Computed properties of Ba2CdO3 (C2/c)

Ba2CdO3 was modelled from Ba2ZnO3 (C2/c) by replacing Zn by Cd.

VASP relaxed the cell in PBEsol, with PBE PAW potentials (O, Cd, Ba_sv_GW), a 520 eV cutoff, Gaussian smearing of 0.02 eV. That geometry also served for the hybrid PBE0@PBE (GPAW). A copy was also relaxed with the machine-learned potential MACE-MPA-0.

Computing times, on virtual CPUs of a shared server
Method | k-points | One run
PBEsol (VASP) | 4×4×2 | not given
PBE0@PBE (GPAW) | 2×2×1 | 2.6 min on 8 CPUs
MACE-MPA-0 | n/a | under 1 s on 1 CPU
One run is the wall time to compute the 24-atom cell from scratch, at fixed geometry with those k-points, plus any analysis of its bands, orbitals and charges, which differs between methods.

{"space_group": "C2/c (No. 15)", "abc_angstrom": [6.109, 11.666, 12.678], "angles": [90, 94.23, 90], "sites": [["O", "8f", 0.1961, 0.1045, 0.5247], ["O", "4e", 0, 0.021, 0.25], ["O", "4e", 0, 0.38, 0.25], ["O", "8f", 0.3446, 0.1834, 0.1238], ["Cd", "8f", 0.2888, 0.0054, 0.1604], ["Ba", "8f", 0.2301, 0.2075, 0.3503], ["Ba", "8f", 0.2818, 0.3938, 0.0774]]}

Ba has 6 O at 2.54 to 3.02 Å; Cd has 4 O at 2.16 to 2.21 Å.

Property | Method and value
Band gap (eV) | PBEsol gives 2.10, PBE0@PBE gives 4.32
Formation energy (eV/atom) | PBEsol gives −2.142, MACE-MPA-0 gives −2.140
Volume per atom (Å³) | PBEsol gives 18.77, MACE-MPA-0 gives 20.34
Bulk modulus (GPa) | MACE-MPA-0 gives 54
Harmonic-mean electron mass (m_e) | PBEsol gives 0.403
Harmonic-mean hole mass (m_e) | PBEsol gives 1.86

In PBEsol the gap is direct; the valence edge is mainly O p. In Quantum ESPRESSO, PBEsol gives a harmonic-mean hole mass of 1.47 m_e.

At 0 K, MACE-MPA-0 finds no imaginary vibration at the zone centre.